Hexagonal HgSbTe2 from first principles

HgSbTe2 was modelled from AuSbSe2 (P3m1; itself made from ZnTe by substitution) by replacing Au by Hg, then replacing Se by Te.

Method
Structure relaxed by PBE in the program Quantum ESPRESSO. Also run on that structure: r2SCAN (VASP). Relaxed separately: the machine-learned potential SevenNet-0.

Computing times, on virtual CPUs of a shared server
Method | k-points | One run
PBE (Quantum ESPRESSO) | 9×9×5 | 2.1 min on 1 CPU
r2SCAN (VASP) | 9×9×5 | not given
SevenNet-0 | n/a | under 1 s on 1 CPU
One run is the wall time to compute the 4-atom cell from scratch, at fixed geometry with those k-points, plus any analysis of its bands, orbitals and charges, which differs between methods.

The density of states is a broadened average over interpolated bands, and can be 20% or more from the value at the Fermi level itself. The Fermi velocity is from interpolated bands, which at times puts it 10 to 20% too low.

Properties
Property | Method and value
Formation energy (eV/atom) | PBE gives 0.091, SevenNet-0 gives −0.059
Volume per atom (Å³) | PBE gives 38.21, SevenNet-0 gives 37.92
Bulk modulus (GPa) | SevenNet-0 gives 31
Density of states at E_F (states/eV per atom) | PBE gives 0.79, r2SCAN gives 0.71
Mean Fermi velocity (10⁵ m/s) | PBE gives 3.3, r2SCAN gives 3.5

It has no band gap in PBE, and the states at the Fermi level are mainly Sb p and Te p. With 12×12×7 k-points in place of 9×9×5, PBE gives a density of states at E_F of 0.64 states/eV per atom and a mean Fermi velocity of 4.4 × 10⁵ m/s.

Stability
At 0 K, SevenNet-0 finds it unstable, with imaginary vibration at the zone centre (down to 79i cm⁻¹). In PBE it is unstable against its elements.

Structure
The crystal is hexagonal (P-6m2). Its primitive cell in fractional coordinates:
a, b, c = 5.156, 5.156, 6.638 Å; α, β, γ = 90°, 90°, 120°
Te 0.3333 0.6667 0.4375
Te 0.6667 0.3333 0.9375
Sb 0.3333 0.6667 0.9375
Hg 0.6667 0.3333 0.4375